Tetragonal V3P from first principles

The starting structure is a calculated one from the Alexandria database (agm003296649).

r2SCAN: meta-GGA DFT (our DFT code), gave the structure
HSE06: hybrid DFT (our DFT code), at the r2SCAN geometry
PBEsol: plane-wave DFT (our DFT code), relaxed for itself
PET-OMat-S: machine-learned potential, relaxed for itself

Computing times, on virtual CPUs of a shared AMD EPYC server
Method | k-points | One run
r2SCAN (our DFT code) | 7×7×7 | 2.5 min on 1 CPU
r2SCAN (VASP) | 7×7×7 | not given
PBEsol (our DFT code) | 7×7×7 | 2 min on 1 CPU
r2SCAN (our DFT code, second run) | 7×7×7 | 96 s on 1 CPU
HSE06 (our DFT code) | 7×7×7 | 77 s on 16 CPUs
HSE12s (our DFT code) | 7×7×7 | 74 s on 16 CPUs
PET-OMat-S | n/a | under 1 s on 1 CPU
One run is the wall time to compute the 16-atom cell from scratch, at fixed geometry with those k-points, plus any analysis of its bands, orbitals and charges, which differs between methods.

The formation energy's elemental references include orthorhombic P. HSE06 tends to make a metal's bands too wide and its moments too large, so a GGA is often nearer to measurement. The density of states is a broadened average over interpolated bands, and can be 20% or more from the value at the Fermi level itself.

Property | r2SCAN | HSE06 | PBEsol | PET-OMat-S
Formation energy (eV/atom) | −0.722 | n/a | −0.722 | −0.661
Volume per atom (Å³) | 12.73 | n/a | 12.49 | 12.89
Bulk modulus (GPa) | n/a | n/a | 220 | 188
Density of states within 0.4 eV of E_F (states/eV per atom) | 0.79 | 0.51 | 0.88 | n/a
Shear modulus (GPa) | n/a | n/a | 105 | 91
Debye temperature from elasticity (K) | n/a | n/a | 592 | 556
Highest phonon at Γ (cm⁻¹) | n/a | n/a | 461 | 448

It has no band gap in r2SCAN, and the states at the Fermi level are mainly V d. It has none in HSE06 or HSE12s either.

At 0 K, PBEsol finds no imaginary vibration at the zone centre.

The crystal is tetragonal, I-4 (No. 82), with a = 9.306 Å, c = 4.703 Å. Its sites are P 8g (0.025, 0.210, 0.261); V 8g (0.013, 0.145, 0.761), 8g (0.407, 0.081, 0.012), 8g (0.694, 0.218, 0.007).